V2RuCoGe2 (Pmn21)

V2RuCoGe2 was modelled from V2RhCoGe2 (Pmn21; itself made from MnCoSi by substitution) by replacing Rh by Ru.

How was it computed?
Structure relaxed by PBEsol in a DFT program. Relaxed separately: r2SCAN.

Computing times, on virtual CPUs of a shared Intel Xeon (Granite Rapids) server
Method | k-points | One run
PBEsol | 9×6×5 | 64 s on 6 CPUs
r2SCAN | 9×6×5 | 2.2 min on 4 CPUs
One run is the wall time to compute the 12-atom cell from scratch, at fixed geometry with those k-points, plus any analysis of its bands, orbitals and charges, which differs between methods.

The density of states is a broadened average over interpolated bands, and can be 20% or more from the value at the Fermi level itself. The properties listed below are for a state with no moment on Co.

Where are the atoms?
The crystal is orthorhombic (Pmn21). Its primitive cell in extended XYZ format, in Å:
12
Lattice="3.7798 0 0 0 5.9762 0 0 0 7.0693" pbc="T T T"
V 0 1.672 2.127
V 1.89 1.314 4.951
V 0 4.662 1.417
V 1.89 4.304 5.662
Co 0 5.362 3.959
Co 1.89 0.614 0.424
Ge 1.89 0.079 2.709
Ge 0 2.985 4.359
Ge 1.89 2.991 0.824
Ge 0 5.897 6.243
Ru 1.89 3.678 3.103
Ru 0 2.298 6.637

What does the calculation predict?
Formation energy (eV/atom): PBEsol gives −0.284, r2SCAN gives −0.215
Volume per atom (Å³): PBEsol gives 13.31, r2SCAN gives 13.50
Density of states within 0.4 eV of E_F (states/eV per atom): PBEsol gives 1.00, r2SCAN gives 0.87

It has no band gap in PBEsol, and the states at the Fermi level are mainly V d and Co d. The machine-learned potential MACE-MPA-0 has no result, as it relaxes the crystal to another structure.